Relaxed structures: Ge3Si13

The amount of Bi in Ge3Si13 was varied, by putting it in place of one Ge atom (site 3 of 3) in cells of 64 and 32 atoms. In each cell the atoms and the lattice relaxed.

Ge3Si13 (Pmm2), relaxed in r2SCAN (our DFT code):
{"group": "Pmm2", "cell": {"a": 3.879, "b": 7.758, "c": 10.944}, "sites": [["Ge", "1c", 0.5, 0, 0.4999], ["Ge", "1c", 0.5, 0, 0], ["Ge", "1d", 0.5, 0.5, 0], ["Si", "1a", 0, 0, 0.3724], ["Si", "1a", 0, 0, 0.8716], ["Si", "1b", 0, 0.5, 0.3761], ["Si", "1b", 0, 0.5, 0.8725], ["Si", "1d", 0.5, 0.5, 0.5001], ["Si", "2g", 0, 0.2509, 0.2509], ["Si", "2g", 0, 0.2509, 0.7491], ["Si", "2h", 0.5, 0.2504, 0.1279], ["Si", "2h", 0.5, 0.253, 0.6258]]}

Ge3Si13 (Pmm2), relaxed in HSE06 (VASP):
{"group": "Pmm2", "cell": {"a": 3.871, "b": 7.74, "c": 10.947}, "sites": [["Ge", "1c", 0.5, 0, 0.5], ["Ge", "1c", 0.5, 0, 0.9999], ["Ge", "1d", 0.5, 0.5, 0.0001], ["Si", "1a", 0, 0, 0.3723], ["Si", "1a", 0, 0, 0.8713], ["Si", "1b", 0, 0.5, 0.3762], ["Si", "1b", 0, 0.5, 0.8724], ["Si", "1d", 0.5, 0.5, 0.5001], ["Si", "2g", 0, 0.251, 0.2511], ["Si", "2g", 0, 0.2511, 0.7489], ["Si", "2h", 0.5, 0.2505, 0.1282], ["Si", "2h", 0.5, 0.2534, 0.6258]]}

Ge3Si13 (Pmm2), relaxed in LDA (CP2K):
{"group": "Pmm2", "cell": {"a": 3.839, "b": 7.678, "c": 10.822}, "sites": [["Ge", "1c", 0.5, 0, 0.4998], ["Ge", "1c", 0.5, 0, 0], ["Ge", "1d", 0.5, 0.5, 0], ["Si", "1a", 0, 0, 0.3726], ["Si", "1a", 0, 0, 0.8718], ["Si", "1b", 0, 0.5, 0.376], ["Si", "1b", 0, 0.5, 0.8727], ["Si", "1d", 0.5, 0.5, 0.5002], ["Si", "2g", 0, 0.2508, 0.2509], ["Si", "2g", 0, 0.2509, 0.7491], ["Si", "2h", 0.5, 0.2504, 0.1277], ["Si", "2h", 0.5, 0.2528, 0.6257]]}

Bi substituting for Ge (site 3 of 3) in Ge3Si13 (Pmm2), 8.33% Bi, relaxed in r2SCAN (our DFT code):
{"group": "Fmm2", "cell": {"a": 15.585, "b": 15.585, "c": 21.882}, "sites": [["Bi", "4a", 0, 0, 0.625], ["Ge", "4a", 0, 0, 0.125], ["Ge", "4a", 0, 0, 0.3745], ["Ge", "4a", 0, 0, 0.8755], ["Ge", "8b", 0.25, 0.25, 0.125], ["Ge", "8c", 0, 0.2469, 0.1257], ["Ge", "8d", 0.2469, 0, 0.1244], ["Ge", "8d", 0.2499, 0, 0.3751], ["Si", "8b", 0.25, 0.25, 0.375], ["Si", "8c", 0, 0.1238, 0.0608], ["Si", "8c", 0, 0.1262, 0.8125], ["Si", "8c", 0, 0.1268, 0.312], ["Si", "8c", 0, 0.1374, 0.5548], ["Si", "8c", 0, 0.2499, 0.8749], ["Si", "8d", 0.1236, 0, 0.1895], ["Si", "8d", 0.1245, 0, 0.4384], ["Si", "8d", 0.1252, 0, 0.9389], ["Si", "8d", 0.1371, 0, 0.6954], ["Si", "16e", 0.1248, 0.1255, 0.2505], ["Si", "16e", 0.1249, 0.1251, 0.9995], ["Si", "16e", 0.1255, 0.2486, 0.9363], ["Si", "16e", 0.1255, 0.2498, 0.1889], ["Si", "16e", 0.1262, 0.1276, 0.7523], ["Si", "16e", 0.127, 0.1265, 0.4977], ["Si", "16e", 0.2486, 0.1272, 0.3128], ["Si", "16e", 0.2498, 0.1256, 0.0609]]}

Bi substituting for Ge (site 3 of 3) in Ge3Si13 (Pmm2), 8.33% Bi, relaxed in PBEsol (our DFT code):
{"group": "Fmm2", "cell": {"a": 15.561, "b": 15.563, "c": 21.831}, "sites": [["Bi", "4a", 0, 0, 0.625], ["Ge", "4a", 0, 0, 0.1249], ["Ge", "4a", 0, 0, 0.3744], ["Ge", "4a", 0, 0, 0.8757], ["Ge", "8b", 0.25, 0.25, 0.1251], ["Ge", "8c", 0, 0.2469, 0.1257], ["Ge", "8c", 0, 0.25, 0.875], ["Ge", "8d", 0.2468, 0, 0.1242], ["Si", "8b", 0.25, 0.25, 0.375], ["Si", "8c", 0, 0.1237, 0.0604], ["Si", "8c", 0, 0.1245, 0.8116], ["Si", "8c", 0, 0.1252, 0.311], ["Si", "8c", 0, 0.1373, 0.5543], ["Si", "8d", 0.1239, 0, 0.1893], ["Si", "8d", 0.1263, 0, 0.4374], ["Si", "8d", 0.127, 0, 0.9381], ["Si", "8d", 0.1376, 0, 0.6954], ["Si", "8d", 0.25, 0, 0.3751], ["Si", "16e", 0.1252, 0.1248, 0.2505], ["Si", "16e", 0.1255, 0.1248, 0.9995], ["Si", "16e", 0.1257, 0.2498, 0.1893], ["Si", "16e", 0.1265, 0.1271, 0.7524], ["Si", "16e", 0.1272, 0.2486, 0.9372], ["Si", "16e", 0.1277, 0.1262, 0.4976], ["Si", "16e", 0.2486, 0.1254, 0.3137], ["Si", "16e", 0.2498, 0.1256, 0.061]]}

Bi substituting for Ge (site 3 of 3) in Ge3Si13 (Pmm2), 8.33% Bi, relaxed in HSE06 (VASP):
{"group": "Fmm2", "cell": {"a": 15.553, "b": 15.554, "c": 21.856}, "sites": [["Bi", "4a", 0, 0, 0.625], ["Ge", "4a", 0, 0, 0.1251], ["Ge", "4a", 0, 0, 0.3744], ["Ge", "4a", 0, 0, 0.8755], ["Ge", "8b", 0.25, 0.25, 0.1249], ["Ge", "8c", 0, 0.247, 0.1257], ["Ge", "8d", 0.247, 0, 0.1243], ["Ge", "8d", 0.25, 0, 0.375], ["Si", "8b", 0.25, 0.25, 0.375], ["Si", "8c", 0, 0.1239, 0.0607], ["Si", "8c", 0, 0.1264, 0.8125], ["Si", "8c", 0, 0.127, 0.312], ["Si", "8c", 0, 0.137, 0.5549], ["Si", "8c", 0, 0.2499, 0.875], ["Si", "8d", 0.1237, 0, 0.1897], ["Si", "8d", 0.1246, 0, 0.4384], ["Si", "8d", 0.1252, 0, 0.939], ["Si", "8d", 0.1367, 0, 0.6954], ["Si", "16e", 0.1248, 0.1255, 0.2506], ["Si", "16e", 0.1249, 0.1252, 0.9994], ["Si", "16e", 0.1254, 0.2487, 0.9363], ["Si", "16e", 0.1255, 0.2498, 0.189], ["Si", "16e", 0.1261, 0.1276, 0.7523], ["Si", "16e", 0.127, 0.1265, 0.4977], ["Si", "16e", 0.2487, 0.1273, 0.3128], ["Si", "16e", 0.2498, 0.1257, 0.0607]]}

Bi substituting for Ge (site 3 of 3) in Ge3Si13 (Pmm2), 8.33% Bi, relaxed in LDA (CP2K):
{"group": "Fmm2", "cell": {"a": 15.422, "b": 15.424, "c": 21.633}, "sites": [["Bi", "4a", 0, 0, 0.625], ["Ge", "4a", 0, 0, 0.125], ["Ge", "4a", 0, 0, 0.3744], ["Ge", "4a", 0, 0, 0.8756], ["Ge", "8b", 0.25, 0.25, 0.125], ["Ge", "8c", 0, 0.2469, 0.1257], ["Ge", "8c", 0, 0.25, 0.8749], ["Ge", "8d", 0.2468, 0, 0.1242], ["Si", "8b", 0.25, 0.25, 0.375], ["Si", "8c", 0, 0.1236, 0.0606], ["Si", "8c", 0, 0.1245, 0.8118], ["Si", "8c", 0, 0.1252, 0.3111], ["Si", "8c", 0, 0.1372, 0.5546], ["Si", "8d", 0.1238, 0, 0.1891], ["Si", "8d", 0.126, 0, 0.4374], ["Si", "8d", 0.1267, 0, 0.938], ["Si", "8d", 0.1375, 0, 0.6951], ["Si", "8d", 0.2499, 0, 0.3751], ["Si", "16e", 0.1251, 0.1249, 0.2504], ["Si", "16e", 0.1254, 0.1248, 0.9995], ["Si", "16e", 0.1257, 0.2498, 0.189], ["Si", "16e", 0.1265, 0.1272, 0.7523], ["Si", "16e", 0.127, 0.2486, 0.9372], ["Si", "16e", 0.1277, 0.1262, 0.4977], ["Si", "16e", 0.2486, 0.1254, 0.3136], ["Si", "16e", 0.2498, 0.1255, 0.0612]]}

Bi substituting for Ge (site 3 of 3) in Ge3Si13 (Pmm2), 16.7% Bi, relaxed in r2SCAN (our DFT code):
{"group": "Fmm2", "cell": {"a": 7.812, "b": 15.603, "c": 22.013}, "sites": [["Bi", "4a", 0, 0, 0.2497], ["Ge", "4a", 0, 0, 0.5001], ["Ge", "4a", 0, 0, 0.751], ["Ge", "4a", 0, 0, 0.9999], ["Ge", "8c", 0, 0.2475, 0.7495], ["Si", "8b", 0.25, 0.25, 0.1862], ["Si", "8b", 0.25, 0.25, 0.4393], ["Si", "8c", 0, 0.1248, 0.8145], ["Si", "8c", 0, 0.1266, 0.0626], ["Si", "8c", 0, 0.1278, 0.5616], ["Si", "8c", 0, 0.1369, 0.3204], ["Si", "8c", 0, 0.2497, 0.9999], ["Si", "8d", 0.2274, 0, 0.6791], ["Si", "8d", 0.2496, 0, 0.4366], ["Si", "16e", 0.2466, 0.1263, 0.8773], ["Si", "16e", 0.2481, 0.1276, 0.6227]]}

Bi substituting for Ge (site 3 of 3) in Ge3Si13 (Pmm2), 16.7% Bi, relaxed in PBEsol (our DFT code):
{"group": "Fmm2", "cell": {"a": 7.801, "b": 15.575, "c": 21.961}, "sites": [["Bi", "4a", 0, 0, 0.2496], ["Ge", "4a", 0, 0, 0.5002], ["Ge", "4a", 0, 0, 0.7513], ["Ge", "4a", 0, 0, 0.9999], ["Ge", "8c", 0, 0.2476, 0.7494], ["Si", "8b", 0.25, 0.25, 0.1861], ["Si", "8b", 0.25, 0.25, 0.4393], ["Si", "8c", 0, 0.125, 0.8146], ["Si", "8c", 0, 0.1267, 0.0626], ["Si", "8c", 0, 0.1279, 0.5617], ["Si", "8c", 0, 0.137, 0.3206], ["Si", "8c", 0, 0.2498, 0.9998], ["Si", "8d", 0.2268, 0, 0.6789], ["Si", "8d", 0.2495, 0, 0.4366], ["Si", "16e", 0.2464, 0.1263, 0.8773], ["Si", "16e", 0.2482, 0.1277, 0.6227]]}

Bi substituting for Ge (site 3 of 3) in Ge3Si13 (Pmm2), 16.7% Bi, relaxed in HSE06 (VASP):
{"group": "Fmm2", "cell": {"a": 7.788, "b": 15.559, "c": 22.039}, "sites": [["Bi", "4a", 0, 0, 0.2494], ["Ge", "4a", 0, 0, 0], ["Ge", "4a", 0, 0, 0.5], ["Ge", "4a", 0, 0, 0.7513], ["Ge", "8c", 0, 0.2477, 0.7495], ["Si", "8b", 0.25, 0.25, 0.1861], ["Si", "8b", 0.25, 0.25, 0.4393], ["Si", "8c", 0, 0.1251, 0.8147], ["Si", "8c", 0, 0.1268, 0.0627], ["Si", "8c", 0, 0.1279, 0.5617], ["Si", "8c", 0, 0.1365, 0.3203], ["Si", "8c", 0, 0.2497, 0.9999], ["Si", "8d", 0.2266, 0, 0.6791], ["Si", "8d", 0.2498, 0, 0.4364], ["Si", "16e", 0.2467, 0.1264, 0.8772], ["Si", "16e", 0.2479, 0.1276, 0.6227]]}

Bi substituting for Ge (site 3 of 3) in Ge3Si13 (Pmm2), 16.7% Bi, relaxed in LDA (CP2K):
{"group": "Fmm2", "cell": {"a": 7.732, "b": 15.437, "c": 21.757}, "sites": [["Bi", "4a", 0, 0, 0.2498], ["Ge", "4a", 0, 0, 0.5001], ["Ge", "4a", 0, 0, 0.7511], ["Ge", "4a", 0, 0, 0.9998], ["Ge", "8c", 0, 0.2475, 0.7494], ["Si", "8b", 0.25, 0.25, 0.1863], ["Si", "8b", 0.25, 0.25, 0.4393], ["Si", "8c", 0, 0.1249, 0.8143], ["Si", "8c", 0, 0.1265, 0.0625], ["Si", "8c", 0, 0.1276, 0.5617], ["Si", "8c", 0, 0.137, 0.3204], ["Si", "8c", 0, 0.2498, 0.9999], ["Si", "8d", 0.2274, 0, 0.6792], ["Si", "8d", 0.2495, 0, 0.4367], ["Si", "16e", 0.2463, 0.1262, 0.8772], ["Si", "16e", 0.2483, 0.1277, 0.6227]]}
